Magnetic moments of Ca4Cr6O13 (I-43m)

The starting structure is that of Ca4Al6O13 (I-43m), with Al replaced by Cr.

Method
VASP relaxed the atoms and the lattice in PBE+U, with PBE PAW potentials (O, Ca_pv, Cr_pv), a 520 eV cutoff, Gaussian smearing of 0.05 eV, U = 3.7 eV on Cr d and 4×4×4 k-points along the computed cell's own vectors. r2SCAN was run once at that geometry, with no U, from the same starting spins. Its potential for Cr has the 3p shell in the core. The spins are collinear and spin–orbit coupling is left out, so no moment has an orbital part. An atom's moment is the part within a sphere round it, so the atoms' moments needn't add up to the cell's. In a test, such moments on V to Ni lay typically 0.2 to 0.4 μB from measured ordered moments. In a test, a search of spin orders like the one below ended with antiparallel spins for three in four known antiferromagnets, and with parallel ones for seven in eight ferromagnets.

Computing times, on virtual CPUs of a shared Intel Xeon server
Method | k-points | Work | Runs | Total CPU time
PBE+U (VASP) | 4×4×4 | 1 cell of 23 atoms, relaxed | 10 | 21 h
r2SCAN (VASP) | 4×4×4 | 1 cell of 23 atoms, fixed geometry | 1 | 44 min
A total includes any relaxation, mostly from another method's geometry, and further runs for band edges, spin states, other properties or references, whose cells and meshes can differ.

A machine-learned potential finds that the relaxed structure, once disturbed, distorts and gains about 280 meV per atom or more. In a metal, r2SCAN tends to overstate moments. The PBE+U formation energy is against the pure elements, each relaxed by the same method but with no U on Cr. It includes the fitted corrections of Wang et al. (2021) that the Materials Project uses: −0.687 eV for each O and −1.999 eV for each Cr. In a test on known compounds, such values lay typically 0.05 eV per atom from measured enthalpies, and over 0.18 in one case of ten. It doesn't show whether the crystal is stable against other compounds.

Results
Net spin moment of the 23-atom cell: PBE+U gives 18.00 μB, r2SCAN gives 17.99 μB
Formation energy: PBE+U gives −2.325 eV/atom
Volume: PBE+U gives 16.83 Å³ per atom

In PBE+U the state given has parallel spins, and no gap or one of under 0.1 eV. Its spins started with sizes of 4 μB on Cr. The crystal was first relaxed from a start with parallel spins, and two other patterns of signs were then tried at that geometry. The first state is the one given. The nearest other had antiparallel spins that don't cancel, with a net moment of 12.00 μB for this cell, and lay 20 meV per atom of Cr above it. An order that wasn't tried may lie lower. The relaxation kept the symmetry of the atoms and their starting spins. Any distortions of under 0.02 Å were then averaged out.

Structure
The crystal is cubic, I-43m (No. 217), with a = 9.183 Å. These and the sites are of the conventional cell, and the computed one has 23 atoms.

Element | Site | Position | Spin moment in PBE+U (μB) | Spin moment in r2SCAN (μB)
O | 2a | 0, 0, 0 | 0.00 | 0.00
O | 24g | 0.1214, 0.1214, 0.3909 | −0.04 | −0.04
Ca | 8c | 0.1466, 0.1466, 0.1466 | 0.00 | 0.01
Cr | 12d | 0, 1/4, 1/2 | 2.96 | 2.91